Relaxed structures from a DFT study of Ca on Ga's site in Ga2O3 (C2/m)

They can include metastable forms and reference structures, such as a clean host or a free molecule. Learned potentials proposed many of the starting structures, and made any amorphous part.

A periodic cell (CaGa31O48, charge -1), relaxed in r2SCAN:
80
Lattice="7.5168 1.5199 -5.6385 -6.1282 7.5993 -0.0024 4.7396 7.5993 5.6432" pbc="T T T"
O 3.409 6.089 -5.295
Ga 5.282 3.075 -4.592
Ga 5.293 6.09 -4.609
O 7.1 3.234 -4.324
O 0.974 7.41 -4.305
Ga 8.19 4.613 -3.992
Ga 2.081 6.039 -3.968
Ca 2.174 9.124 -3.94
O 4.901 7.629 -3.466
O 4.958 1.522 -3.45
O 4.855 4.603 -3.426
O 2.592 3.036 -2.21
O 2.573 6.09 -2.185
O 8.69 7.612 -2.214
O 2.57 12.151 -2.218
O 2.747 9.121 -1.924
Ga 5.423 4.563 -1.681
Ga -0.659 6.069 -1.698
Ga 5.368 7.606 -1.681
Ga -0.67 9.129 -1.691
Ga 5.373 10.628 -1.669
O 0.325 4.546 -1.377
O 6.411 6.095 -1.408
O 0.319 7.604 -1.389
O 6.395 9.115 -1.391
O 0.321 10.653 -1.399
O 6.397 12.145 -1.376
Ga 2.259 1.496 -1.104
Ga 8.326 6.072 -1.081
Ga 2.226 4.557 -1.045
Ga 2.224 7.603 -0.974
Ga 8.318 9.116 -1.041
Ga 2.222 10.643 -0.985
O 4.102 4.563 -0.351
O -1.974 6.031 -0.388
O 10.206 9.119 -0.356
O -1.973 9.181 -0.376
O 4.055 13.649 -0.382
O 4.128 7.556 -0.282
O 4.12 10.678 -0.283
O -3.915 7.604 0.125
O 8.157 7.593 0.317
O 2.022 12.154 0.347
O 2.039 3.052 0.352
O 2.036 6.081 0.369
O 8.147 10.63 0.361
O 2.023 9.121 0.472
Ga -2.18 7.603 0.97
Ga -2.217 10.643 1.039
Ga 3.898 15.167 1.046
Ga 3.928 6.075 1.071
Ga 3.905 9.12 1.087
Ga 3.929 12.155 1.062
O -0.321 4.618 1.383
O 5.833 6.06 1.361
O -0.307 7.618 1.37
O 5.817 9.11 1.368
O -0.314 10.65 1.387
O 5.83 12.117 1.408
Ga 6.813 7.587 1.602
Ga 0.694 6.109 1.661
Ga 0.668 9.136 1.712
Ga 6.824 10.612 1.672
Ga 0.704 12.155 1.659
O 3.564 4.559 2.218
O 3.565 7.589 2.238
O -2.593 9.105 2.18
O 3.556 10.642 2.243
O 3.482 13.637 2.212
O 1.244 15.201 3.321
O 1.154 12.15 3.429
O 1.146 9.124 3.47
Ga 4.045 7.599 4.008
Ga 4.042 10.631 4.013
Ga -2.088 12.169 3.998
O 5.065 9.114 4.245
O -1.067 13.684 4.242
Ga 0.87 13.706 4.533
Ga 0.785 10.654 4.608
O 2.662 10.67 5.264

A periodic cell (CaGa31O48, charge +1), relaxed in r2SCAN:
80
Lattice="7.5168 1.5199 -5.6385 -6.1282 7.5993 -0.0024 4.7396 7.5993 5.6432" pbc="T T T"
O 3.39 6.085 -5.287
Ga 5.374 3.069 -4.581
Ga 5.254 6.11 -4.589
O 7.2 3.171 -4.303
O 1.284 7.774 -3.988
Ga 2.156 6.065 -3.924
Ca 2.839 9.64 -3.634
O 4.814 7.709 -3.45
O 4.951 1.53 -3.426
O 4.891 4.604 -3.432
O 1.404 8.405 -2.641
O 2.594 3.006 -2.232
O 8.772 7.616 -2.188
O 2.544 12.148 -2.214
O 2.518 5.989 -2.146
Ga 5.408 4.559 -1.678
Ga 5.417 7.601 -1.707
Ga -0.535 9.034 -1.708
Ga 5.49 10.625 -1.686
Ga -0.709 5.973 -1.628
O 0.302 4.467 -1.378
O 6.425 6.089 -1.397
O 6.444 9.097 -1.351
O 0.342 10.655 -1.397
O 6.452 12.143 -1.393
Ga 2.273 1.463 -1.143
Ga 8.348 6.138 -1.055
Ga 2.201 4.452 -1.029
Ga 2.052 7.411 -0.952
Ga 8.371 9.148 -1.046
O 0.114 7.447 -0.93
Ga 2.106 10.864 -0.805
O 3.995 7.648 -0.463
O 4.029 10.601 -0.476
O 4.097 4.561 -0.352
O -2.039 5.983 -0.354
O -1.929 9.187 -0.4
O 10.253 9.105 -0.339
O 4.13 13.694 -0.314
O -3.911 7.619 0.116
O 1.99 9.139 0.228
O 8.182 7.605 0.327
O 8.2 10.635 0.347
O 2.036 3.028 0.385
O 2.038 6.015 0.417
O 2.045 12.275 0.44
Ga -2.068 7.599 0.849
Ga 3.931 9.112 0.978
Ga -2.189 10.631 1.012
Ga 3.908 6.055 1.059
Ga 3.978 12.214 1.087
Ga 3.913 15.266 1.053
O 5.797 6.113 1.331
O 5.82 9.149 1.311
O 5.871 12.17 1.347
O -0.366 4.695 1.415
O -0.265 10.663 1.354
Ga 0.592 3.169 1.612
Ga 6.813 7.629 1.586
O -0.305 7.653 1.583
Ga 6.861 10.635 1.64
Ga 0.71 6.139 1.709
Ga 0.736 9.161 1.675
Ga 0.643 12.213 1.713
O 3.558 10.646 2.138
O 3.607 4.532 2.214
O 3.555 7.61 2.168
O -2.575 9.085 2.182
O 3.712 13.74 2.224
O 1.235 15.161 3.303
O 1.245 9.146 3.433
O 1.177 12.183 3.447
Ga 4.016 10.571 3.946
Ga 4.054 7.589 3.968
Ga -2.077 12.141 3.986
O 5.073 9.094 4.17
O -1.11 13.665 4.334
Ga 0.839 10.652 4.611
Ga 0.819 13.72 4.568
O 2.697 10.667 5.268

A periodic cell (CaGa31O48, charge +3, atomic moments summing to 1.7 μB), relaxed in r2SCAN:
80
Lattice="7.5168 1.5199 -5.6385 -6.1282 7.5993 -0.0024 4.7396 7.5993 5.6432" pbc="T T T"
O 3.419 6.103 -5.279
Ga 5.271 3.067 -4.639
Ga 5.275 6.12 -4.589
O 7.227 3.122 -4.376
O 1.207 7.711 -4.039
Ga 2.185 6.025 -3.929
O 4.914 1.551 -3.467
Ca 2.944 9.545 -3.482
O 4.946 4.579 -3.446
O 4.828 7.718 -3.433
O 1.258 8.319 -2.754
O 2.567 2.995 -2.217
O 8.765 7.614 -2.183
O 2.546 12.097 -2.226
O 2.53 6.03 -2.142
Ga 5.418 4.566 -1.673
Ga -0.719 5.976 -1.653
Ga 5.449 7.597 -1.69
Ga -0.665 9.122 -1.73
Ga 5.5 10.649 -1.667
O 0.38 10.641 -1.515
O 0.303 4.489 -1.372
O 6.439 6.079 -1.398
O 6.449 9.11 -1.394
O 6.456 12.168 -1.4
Ga 2.251 1.473 -1.084
Ga 8.344 6.131 -1.052
O 0.198 7.527 -1.1
Ga 8.346 9.15 -1.054
Ga 2.21 4.46 -1.038
Ga 2.145 7.399 -0.867
Ga 2.105 10.855 -0.775
O 4.037 10.599 -0.467
O 4.103 4.552 -0.358
O 4.036 7.649 -0.44
O -1.949 9.183 -0.387
O -2.005 6.031 -0.348
O 10.222 9.119 -0.339
O 4.109 13.693 -0.325
O -3.941 7.628 0.19
O 2.008 9.126 0.209
O 8.147 7.608 0.323
O 8.152 10.651 0.325
O 2.05 3.019 0.382
O 2.051 6.001 0.424
O 2.046 12.271 0.437
Ga -2.074 7.604 0.872
Ga 3.946 9.117 0.99
Ga -2.166 10.642 1.024
Ga 3.85 15.255 1.016
Ga 3.932 6.041 1.087
Ga 3.98 12.216 1.079
O 5.813 9.138 1.349
O -0.235 10.669 1.303
O -0.348 4.661 1.418
O 5.806 6.104 1.354
O -0.237 7.632 1.376
O 5.867 12.168 1.355
Ga 0.67 3.181 1.622
Ga 6.81 7.621 1.616
Ga 0.723 6.113 1.724
Ga 0.747 9.164 1.665
Ga 6.842 10.625 1.651
Ga 0.662 12.213 1.733
O 3.561 10.647 2.146
O 3.596 4.524 2.221
O 3.565 7.616 2.181
O -2.54 9.082 2.184
O 3.688 13.752 2.214
O 1.203 15.193 3.349
O 1.226 9.145 3.421
O 1.204 12.203 3.465
Ga 3.989 10.609 3.946
Ga 4.029 7.584 3.978
Ga -2.078 12.156 3.993
O 5 9.115 4.392
O -1.118 13.679 4.361
Ga 0.83 10.664 4.595
Ga 0.811 13.736 4.59
O 2.692 10.661 5.284

A periodic cell (CaGa31O48, atomic moments summing to 0.9 μB), relaxed in r2SCAN:
80
Lattice="7.5168 1.5199 -5.6385 -6.1282 7.5993 -0.0024 4.7396 7.5993 5.6432" pbc="T T T"
O 3.416 6.088 -5.296
Ga 5.253 3.073 -4.611
Ga 5.302 6.096 -4.611
O 7.105 3.249 -4.36
O 0.978 7.409 -4.341
Ga 2.103 6.023 -3.971
Ca 2.198 9.133 -3.911
O 4.987 1.521 -3.457
O 4.896 7.627 -3.468
O 4.883 4.591 -3.431
O 2.587 3.03 -2.215
O 2.58 6.094 -2.193
O 8.69 7.612 -2.211
O 2.567 12.146 -2.222
O 2.775 9.122 -1.91
Ga 5.427 4.56 -1.673
Ga -0.646 6.07 -1.689
Ga 5.364 7.604 -1.682
Ga -0.665 9.127 -1.686
Ga 5.367 10.626 -1.671
O 0.329 4.544 -1.375
O 6.406 6.094 -1.403
O 0.346 7.607 -1.433
O 6.387 9.113 -1.392
O 0.34 10.648 -1.443
O 6.393 12.143 -1.384
Ga 2.268 1.495 -1.101
Ga 2.231 4.554 -1.05
Ga 8.315 6.073 -1.083
Ga 2.236 7.602 -0.957
Ga 8.301 9.117 -1.048
Ga 2.227 10.645 -0.969
O 4.102 4.557 -0.355
O -1.968 6.036 -0.39
O -1.968 9.176 -0.382
O 4.047 13.653 -0.379
O 4.13 7.554 -0.275
O 10.197 9.12 -0.348
O 4.119 10.682 -0.279
O -3.918 7.604 0.13
O 2.045 3.047 0.347
O 8.139 7.595 0.315
O 2.02 12.157 0.35
O 2.038 6.08 0.365
O 8.133 10.631 0.359
O 2.025 9.12 0.473
Ga -2.176 7.602 0.973
Ga -2.212 10.64 1.039
Ga 3.864 15.17 1.024
Ga 3.927 6.071 1.07
Ga 3.903 9.121 1.088
Ga 3.926 12.153 1.063
O -0.315 4.621 1.383
O 5.821 6.054 1.383
O -0.301 7.619 1.352
O 5.804 9.11 1.387
O -0.31 10.647 1.368
O 5.826 12.125 1.404
Ga 0.701 3.12 1.644
Ga 6.795 7.585 1.598
Ga 0.7 6.115 1.663
Ga 0.668 9.136 1.714
Ga 6.808 10.612 1.668
Ga 0.699 12.152 1.66
O 3.556 4.557 2.216
O 3.57 7.587 2.247
O -2.599 9.103 2.176
O 3.557 10.643 2.248
O 3.51 13.654 2.21
O 1.225 15.201 3.32
O 1.151 12.156 3.432
O 1.148 9.125 3.471
Ga 4.029 7.596 4.014
Ga 4.033 10.639 4.014
Ga -2.104 12.156 3.991
O 5.046 9.114 4.31
O -1.088 13.676 4.307
Ga 0.878 13.707 4.538
Ga 0.776 10.654 4.604
O 2.659 10.666 5.27

A periodic cell (CaGa31O48, charge +2, atomic moments summing to 0.9 μB), relaxed in r2SCAN:
80
Lattice="7.5168 1.5199 -5.6385 -6.1282 7.5993 -0.0024 4.7396 7.5993 5.6432" pbc="T T T"
O 3.419 6.103 -5.285
Ga 5.389 3.077 -4.597
Ga 5.273 6.117 -4.592
O 7.219 3.111 -4.264
Ga 8.108 4.653 -4.013
O 1.222 7.702 -4.013
Ga 2.208 6.022 -3.916
Ca 2.86 9.594 -3.557
O 4.911 1.54 -3.45
O 4.892 4.609 -3.434
O 4.818 7.719 -3.441
O 1.266 8.306 -2.728
O 2.604 3.006 -2.22
O 8.772 7.626 -2.184
O 2.547 12.141 -2.204
O 2.532 6.022 -2.127
Ga 5.408 4.585 -1.677
Ga -0.713 5.977 -1.652
Ga 5.449 7.618 -1.703
Ga -0.667 9.141 -1.718
Ga 5.495 10.646 -1.673
O 0.311 4.493 -1.379
O 6.433 6.098 -1.395
O 6.474 9.12 -1.418
O 0.336 10.663 -1.408
O 6.465 12.157 -1.381
Ga 2.229 1.475 -1.116
Ga 8.349 6.138 -1.058
O 0.193 7.533 -1.101
Ga 2.21 4.451 -1.025
Ga 8.375 9.161 -1.045
Ga 2.152 7.412 -0.867
Ga 2.105 10.87 -0.789
O 4.039 7.667 -0.454
O 4.038 10.603 -0.472
O -1.958 9.181 -0.376
O 4.101 4.562 -0.342
O -2.001 6.031 -0.35
O 10.251 9.106 -0.342
O 4.127 13.694 -0.315
O -3.939 7.62 0.156
O 2.008 9.133 0.214
O 8.156 7.605 0.319
O 8.208 10.65 0.334
O 2.031 3.032 0.389
O 2.047 6.019 0.432
O 2.047 12.275 0.451
Ga -2.089 7.604 0.874
Ga 3.962 9.126 0.989
Ga -2.195 10.638 1.028
Ga 3.855 15.263 1.021
Ga 3.928 6.036 1.094
Ga 3.994 12.221 1.083
O 5.807 6.104 1.349
O 5.846 9.15 1.292
O -0.358 4.669 1.421
O -0.247 7.633 1.378
O -0.265 10.661 1.356
O 5.886 12.163 1.367
Ga 6.812 7.622 1.608
Ga 6.887 10.627 1.648
Ga 0.715 6.11 1.727
Ga 0.743 9.16 1.66
Ga 0.656 12.205 1.729
O 3.571 10.656 2.136
O 3.597 4.528 2.233
O 3.569 7.615 2.161
O -2.568 9.08 2.188
O 3.698 13.753 2.214
O 1.233 15.179 3.331
O 1.243 9.144 3.414
O 1.204 12.191 3.458
Ga 4.025 10.591 3.942
Ga 4.048 7.592 3.965
Ga -2.064 12.151 4.001
O 5.057 9.102 4.179
O -1.107 13.677 4.346
Ga 0.854 10.657 4.605
Ga 0.818 13.726 4.569
O 2.716 10.67 5.273

A periodic cell (CaGa31O48, charge -1), relaxed in r2SCAN:
80
Lattice="7.5168 1.5199 -5.6385 -6.1282 7.5993 -0.0024 4.7396 7.5993 5.6432" pbc="T T T"
O 3.405 6.045 -5.295
Ga 5.313 3.019 -4.603
Ga 5.318 6.041 -4.586
O 7.216 3.053 -4.26
O 1.078 7.578 -4.26
Ga 8.24 4.557 -3.968
Ga 2.101 6.073 -3.979
Ga 2.06 9.113 -4.006
O 4.96 1.506 -3.448
O 4.946 4.503 -3.435
O 4.801 7.331 -3.306
O 2.534 3.046 -2.228
O 2.5 6.071 -2.196
O 8.747 7.576 -2.162
O 2.559 9.107 -2.229
O 2.538 12.17 -2.189
Ga 5.444 4.549 -1.673
Ga -0.713 6.063 -1.669
Ga -0.713 9.136 -1.671
Ga 5.424 7.551 -1.635
Ga 5.426 10.681 -1.642
O 6.41 9.116 -1.459
O 0.292 4.549 -1.384
O 0.264 7.601 -1.36
O 0.322 10.635 -1.386
O 6.445 6.056 -1.319
O 6.442 12.178 -1.34
Ga 2.2 4.552 -1.055
Ga 2.188 7.597 -1.05
Ga 8.332 9.121 -1.065
Ga 2.225 10.635 -1.065
Ga 2.199 1.523 -1.049
Ga 8.339 6.07 -1.023
O 4.109 4.585 -0.369
O -2.059 5.904 -0.427
O 10.232 9.112 -0.35
O -2.062 9.289 -0.435
O 4.1 13.666 -0.35
O 4.09 7.609 -0.337
O 4.102 10.647 -0.334
O -4.271 7.598 0.228
O 2.011 3.073 0.331
O 2.071 6.062 0.332
O 8.166 7.605 0.349
O 2.074 9.147 0.322
O 8.154 10.614 0.346
O 2.041 12.156 0.364
Ga 3.94 6.099 1.03
Ga 3.938 9.126 1.041
Ga -2.206 10.672 1.028
Ga 3.925 15.19 1.038
Ca -2.189 7.597 1.133
Ga 3.92 12.158 1.053
O 5.844 9.113 1.34
O -0.276 4.567 1.409
O 5.841 6.095 1.379
O -0.043 7.599 1.438
O -0.281 10.627 1.38
O 5.822 12.158 1.376
Ga 0.806 6.043 1.692
Ga 6.851 7.605 1.67
Ga 0.805 9.154 1.683
Ga 6.821 10.643 1.651
Ga 0.693 12.161 1.655
O 3.564 4.606 2.187
O 3.553 7.613 2.2
O 3.553 10.638 2.206
O 3.556 13.678 2.197
O -2.718 9.385 2.324
O 1.154 12.148 3.421
O 1.208 15.199 3.425
O 1.225 9.147 3.469
Ga 4.044 7.594 3.974
Ga 4.026 10.642 3.983
Ga -2.099 12.15 3.958
O 5.029 9.126 4.215
O -1.1 13.665 4.226
Ga 0.822 10.652 4.609
Ga 0.813 13.672 4.595
O 2.71 10.611 5.303

A periodic cell (CaGa31O48, charge +1), relaxed in r2SCAN:
80
Lattice="7.5168 1.5199 -5.6385 -6.1282 7.5993 -0.0024 4.7396 7.5993 5.6432" pbc="T T T"
Ga 5.366 5.939 -4.75
Ga 5.337 2.99 -4.65
O 7.322 2.972 -4.309
O 1.022 7.604 -4.239
O 3.53 8.01 -4.199
Ga 8.265 4.538 -3.981
Ga 2.184 6.168 -4.023
Ga 1.937 9.058 -3.661
O 4.941 1.52 -3.467
O 4.997 4.515 -3.502
O 4.719 7.448 -3.438
O 2.578 3.224 -2.354
O 2.531 6.194 -2.199
O 8.727 7.574 -2.164
O 2.515 12.187 -2.195
O 2.566 9.157 -2.001
Ga 5.416 4.586 -1.716
Ga -0.682 6.084 -1.73
Ga -0.711 9.192 -1.707
Ga 5.325 10.701 -1.731
Ga 5.352 7.648 -1.575
O 6.374 6.145 -1.456
O 6.354 9.16 -1.498
O 0.323 4.596 -1.394
O 0.313 10.682 -1.419
O 6.417 12.146 -1.43
Ga 2.248 1.759 -1.284
O 0.217 7.646 -1.315
Ga 2.227 4.667 -1.085
Ga 8.307 9.1 -1.078
Ga 8.305 6.09 -1.045
Ga 2.204 10.705 -0.961
Ga 2.14 7.63 -0.911
O -2.075 5.865 -0.495
O -2.125 9.367 -0.533
O 4.114 4.642 -0.376
O 10.245 9.098 -0.364
O 4.084 13.692 -0.364
O 4.073 7.643 -0.277
O 4.108 10.687 -0.316
O 8.188 13.491 0.244
O 2.005 3.122 0.271
O 8.127 7.617 0.348
O 8.166 10.587 0.296
O 2.017 12.194 0.339
O 2.068 6.094 0.364
O 2.064 9.181 0.429
Ca -2.119 7.682 0.898
Ga -2.256 10.73 1.024
Ga 3.944 12.203 1.04
Ga 3.894 15.197 0.997
Ga 3.954 6.134 1.069
Ga 3.945 9.161 1.093
O -0.341 10.587 1.315
O 5.846 12.272 1.331
O -0.295 4.55 1.381
O 5.862 6.108 1.403
O 5.87 9.14 1.403
O -0.096 7.567 1.459
Ga 6.797 10.728 1.531
Ga 0.635 12.119 1.574
Ga 0.781 6.026 1.703
Ga 6.863 7.619 1.722
Ga 0.744 9.131 1.705
O 3.583 4.642 2.213
O -2.813 9.338 2.21
O 3.624 10.687 2.211
O 3.491 13.709 2.18
O 3.625 7.63 2.256
O 1.178 12.011 3.31
O 1.236 9.086 3.449
O 1.144 15.197 3.565
Ga 4.107 7.596 4.022
Ga 4.101 10.656 3.967
Ga -2.08 12.163 3.989
O 5.114 9.132 4.279
Ga 0.874 13.454 4.436
O -1.022 13.663 4.354
Ga 0.802 10.548 4.553
O 2.767 10.537 5.246

A periodic cell (CaGa31O48, atomic moments summing to 0.9 μB), relaxed in r2SCAN:
80
Lattice="7.5168 1.5199 -5.6385 -6.1282 7.5993 -0.0024 4.7396 7.5993 5.6432" pbc="T T T"
O 3.399 6.05 -5.296
Ga 5.301 3.015 -4.607
Ga 5.304 6.028 -4.6
O 7.203 3.059 -4.266
O 1.065 7.582 -4.258
Ga 8.223 4.564 -3.98
Ga 2.084 6.077 -3.991
Ga 2.042 9.117 -4.011
O 4.95 1.505 -3.444
O 4.939 4.501 -3.437
O 4.802 7.314 -3.29
O 2.535 3.05 -2.225
O 2.512 6.083 -2.207
O 8.735 7.581 -2.172
O 2.564 9.111 -2.236
O 2.546 12.167 -2.202
Ga 5.443 4.543 -1.676
Ga -0.722 6.063 -1.664
Ga -0.721 9.138 -1.668
Ga 5.43 7.543 -1.609
Ga 5.431 10.682 -1.621
O 6.411 9.114 -1.493
O 0.296 4.557 -1.375
O 0.323 10.631 -1.384
O 6.451 6.046 -1.32
O 0.266 7.601 -1.349
O 6.441 12.184 -1.338
Ga 2.206 4.557 -1.054
Ga 8.331 9.121 -1.06
Ga 2.226 10.638 -1.063
Ga 2.198 1.525 -1.044
Ga 8.344 6.072 -1.023
Ga 2.197 7.606 -1.047
O 4.108 4.593 -0.374
O -2.065 5.91 -0.416
O 10.225 9.113 -0.352
O -2.063 9.287 -0.422
O 4.096 13.667 -0.352
O 4.089 7.613 -0.333
O 4.099 10.648 -0.332
O -4.277 7.601 0.233
O 2.009 3.075 0.333
O 2.069 6.069 0.324
O 8.162 7.607 0.345
O 2.075 9.151 0.318
O 8.147 10.617 0.341
O 2.04 12.157 0.358
Ga 3.939 6.107 1.032
Ga 3.938 9.132 1.047
Ga -2.209 10.693 1.017
Ga 3.917 15.191 1.037
Ca -2.215 7.598 1.149
Ga 3.915 12.16 1.053
O 5.845 9.117 1.327
O -0.291 4.576 1.399
O 5.841 6.101 1.371
O -0.046 7.606 1.387
O -0.286 10.635 1.375
O 5.816 12.159 1.379
Ga 0.806 6.043 1.683
Ga 6.85 7.61 1.672
Ga 0.806 9.167 1.674
Ga 6.82 10.645 1.653
Ga 0.695 12.17 1.651
O 3.56 4.615 2.186
O 3.548 7.619 2.202
O 3.548 10.642 2.209
O 3.547 13.679 2.202
O -2.713 9.406 2.335
O 1.156 12.152 3.42
O 1.208 15.202 3.428
O 1.21 9.142 3.459
Ga 4.041 7.598 3.977
Ga 4.028 10.645 3.983
Ga -2.102 12.157 3.957
O 5.03 9.129 4.215
O -1.102 13.669 4.228
Ga 0.82 10.652 4.605
Ga 0.806 13.675 4.597
O 2.704 10.609 5.295

A periodic cell (CaGa63O96, charge -1), relaxed in r2SCAN:
160
Lattice="0 -12.1589 0 10.8679 0 5.6456 -2.7772 -6.0795 11.2817" pbc="T T T"
O -0.308 -10.617 1.398
O -0.291 -7.595 1.391
O -0.292 -4.561 1.389
O -0.309 -1.536 1.397
Ga 0.674 -12.156 1.642
Ga 0.725 -9.114 1.673
Ga 0.713 -6.078 1.665
Ga 0.723 -3.04 1.673
O 3.578 -7.559 2.203
O 3.576 -4.603 2.205
O 3.421 -10.38 2.337
O 3.424 -1.781 2.339
O 1.178 -12.159 3.423
O 1.175 -6.08 3.442
O 1.132 -9.103 3.459
O 1.128 -3.054 3.459
Ga 4.047 -10.594 4.013
Ga 4.049 -7.602 3.97
Ga 4.052 -4.567 3.972
Ga 4.046 -1.57 4.017
O 5.03 -12.161 4.203
O 5.071 -9.093 4.326
O 5.051 -6.084 4.28
O 5.069 -3.072 4.33
Ga 0.827 -13.678 4.589
Ga 6.954 -12.16 4.594
Ga 0.828 -10.641 4.587
Ga 6.967 -9.103 4.623
Ga 0.814 -7.594 4.603
Ga 6.954 -6.083 4.609
Ga 0.816 -4.565 4.602
Ga 6.965 -3.059 4.625
O 2.706 -13.677 5.321
O 8.849 -12.16 5.305
O 2.705 -10.641 5.317
O 8.845 -9.107 5.312
O 2.711 -7.602 5.282
O 8.838 -6.083 5.302
O 2.712 -4.556 5.282
O 8.844 -3.056 5.31
O 0.649 -12.159 5.993
O 6.777 -10.646 6.007
O 0.649 -9.118 6.002
O 6.789 -7.593 6.014
O 0.656 -6.078 5.994
O 6.789 -4.57 6.015
O 0.648 -3.037 6.001
O 6.778 -1.514 6.009
Ga 2.531 -12.159 6.701
Ga 8.665 -10.639 6.697
Ga 2.534 -9.121 6.693
Ga 8.677 -7.599 6.704
Ga 2.546 -6.078 6.683
Ga 8.676 -4.566 6.703
Ga 2.534 -3.038 6.694
Ga 8.665 -1.524 6.697
O -1.691 -13.668 7.004
O 4.449 -12.156 7.008
O -1.69 -10.643 7.004
O 4.446 -9.118 7.034
O -1.674 -7.592 7.005
O 4.45 -6.075 7.019
O -1.675 -4.56 7.005
O 4.445 -3.033 7.036
Ga -0.695 -15.187 7.295
Ga 5.446 -13.673 7.312
Ga -0.688 -12.155 7.3
Ga 5.446 -10.637 7.312
Ga -0.694 -9.123 7.296
Ga 5.444 -7.595 7.307
Ga -0.672 -6.075 7.309
Ga 5.444 -4.554 7.309
O 2.189 -7.598 7.837
O 2.189 -4.559 7.838
O 2.175 -13.678 7.861
O 8.307 -12.16 7.856
O 2.174 -10.639 7.861
O 8.295 -9.118 7.857
O 8.307 -6.082 7.857
O 8.296 -3.045 7.857
O -0.25 -15.178 9.061
O 5.934 -13.671 9.079
O -0.22 -12.157 9.072
O 5.933 -10.643 9.079
O -0.249 -9.139 9.062
O 5.919 -7.592 9.078
O -0.179 -6.078 9.066
O 5.921 -4.565 9.079
Ga 2.659 -13.68 9.631
Ga 8.783 -12.162 9.627
Ga 2.658 -10.638 9.631
Ga 8.797 -9.127 9.621
Ga 2.643 -7.62 9.62
Ga 8.775 -6.083 9.627
Ga 2.644 -4.538 9.62
Ga 8.798 -3.04 9.621
O 3.675 -15.189 9.901
O 9.783 -13.675 9.919
O 3.662 -12.158 9.902
O 9.783 -10.648 9.918
O 3.673 -9.128 9.902
O 9.772 -7.598 9.92
O 3.624 -6.079 9.921
O 9.772 -4.569 9.921
Ga -0.58 -16.712 10.236
Ga 5.577 -15.195 10.23
Ga -0.582 -13.675 10.236
Ga 5.563 -12.158 10.241
Ga -0.586 -10.641 10.236
Ga 5.575 -9.121 10.231
Ga -0.578 -7.604 10.235
Ga 5.544 -6.079 10.246
O 1.294 -16.551 10.862
O 7.465 -15.186 10.925
O 1.32 -13.653 10.926
O 7.447 -12.158 10.93
O 1.319 -10.665 10.928
O 7.464 -9.132 10.926
O 1.293 -7.767 10.862
O 7.446 -6.08 10.931
O -0.908 -6.08 11.522
O -0.766 -15.16 11.619
O 5.395 -13.676 11.635
O -0.751 -12.157 11.626
O 5.396 -10.641 11.634
O -0.766 -9.157 11.62
O 5.435 -7.629 11.619
O 5.436 -4.531 11.618
Ga 1.149 -15.17 12.326
Ga 7.275 -13.676 12.326
Ga 1.159 -12.159 12.312
Ga 7.276 -10.642 12.325
Ga 1.148 -9.151 12.329
Ga 7.296 -7.601 12.322
Ga 7.297 -4.559 12.322
Ca 1.168 -6.081 12.432
O 3.085 -15.207 12.684
O 3.079 -12.158 12.658
O 3.084 -9.112 12.688
O 3.311 -6.08 12.726
Ga 4.163 -16.684 12.985
Ga 4.067 -13.677 12.955
Ga 4.07 -10.639 12.955
Ga 4.162 -7.635 12.986
O 6.91 -15.195 13.479
O 6.906 -12.158 13.483
O 6.908 -9.123 13.479
O 6.917 -6.08 13.483
O 4.553 -13.672 14.729
O 4.55 -10.649 14.731
O 4.588 -16.691 14.771
O 4.588 -7.63 14.772
Ga 7.378 -15.192 15.258
Ga 7.373 -12.162 15.258
Ga 7.377 -9.131 15.257
Ga 7.398 -6.083 15.265
O 8.373 -16.705 15.514
O 8.371 -13.673 15.54
O 8.369 -10.649 15.54
O 8.374 -7.619 15.514

A periodic cell (CaGa31O48, charge +1), relaxed in HSE06:
80
Lattice="7.5168 1.5199 -5.6385 -6.1282 7.5993 -0.0024 4.7396 7.5993 5.6432" pbc="T T T"
Ga 5.369 5.94 -4.764
Ga 5.355 2.988 -4.65
O 7.347 2.96 -4.311
O 1.038 7.594 -4.263
O 3.574 8.029 -4.162
Ga 2.177 6.158 -4.025
Ga 1.933 9.039 -3.656
O 4.988 1.523 -3.465
O 5.024 4.516 -3.508
O 4.7 7.463 -3.437
O 2.564 3.217 -2.349
O 2.504 6.189 -2.2
O 8.702 7.58 -2.163
O 2.494 12.187 -2.204
O 2.512 9.151 -1.988
Ga 5.413 4.592 -1.719
Ga -0.683 6.084 -1.73
Ga -0.714 9.191 -1.694
Ga 5.334 10.703 -1.719
Ga 5.351 7.644 -1.565
O 6.344 9.156 -1.494
O 0.315 4.597 -1.388
O 6.364 6.147 -1.45
O 0.29 10.687 -1.403
O 6.405 12.155 -1.413
Ga 2.249 1.752 -1.287
O 0.206 7.641 -1.308
Ga 2.217 4.665 -1.081
Ga 8.303 6.09 -1.054
Ga 8.305 9.104 -1.072
Ga 2.188 10.708 -0.963
Ga 2.131 7.626 -0.904
O -2.082 5.882 -0.501
O -2.138 9.335 -0.531
O 4.104 4.637 -0.384
O 10.255 9.103 -0.369
O 4.083 13.692 -0.375
O 4.07 7.638 -0.279
O 4.098 10.687 -0.326
O 2.008 3.124 0.278
O 8.172 10.589 0.306
O 2.015 12.194 0.335
O 8.192 13.503 0.252
O 2.065 6.099 0.369
O 8.137 7.619 0.354
O 2.066 9.177 0.445
Ca -2.111 7.678 0.917
Ga -2.257 10.726 1.027
Ga 3.953 12.199 1.032
Ga 3.904 15.193 0.999
Ga 3.954 6.132 1.071
Ga 3.943 9.159 1.092
O -0.336 10.593 1.319
O 5.854 12.26 1.325
O -0.293 4.553 1.374
O 5.865 6.105 1.391
O 5.872 9.143 1.387
O -0.089 7.571 1.457
Ga 6.8 10.722 1.533
Ga 0.74 3.016 1.646
Ga 0.638 12.122 1.568
Ga 0.773 6.028 1.702
Ga 6.852 7.619 1.7
Ga 0.74 9.136 1.71
O 3.598 4.642 2.212
O -2.77 9.335 2.216
O 3.647 10.685 2.209
O 3.522 13.7 2.175
O 3.646 7.63 2.26
O 1.165 12.016 3.31
O 1.201 9.092 3.459
O 1.127 15.199 3.532
Ga 4.119 7.6 4.024
Ga 4.109 10.655 3.966
Ga -2.079 12.171 3.987
O 5.116 9.136 4.281
O -1.018 13.664 4.339
Ga 0.878 13.465 4.416
Ga 0.785 10.555 4.562
O 2.775 10.542 5.243
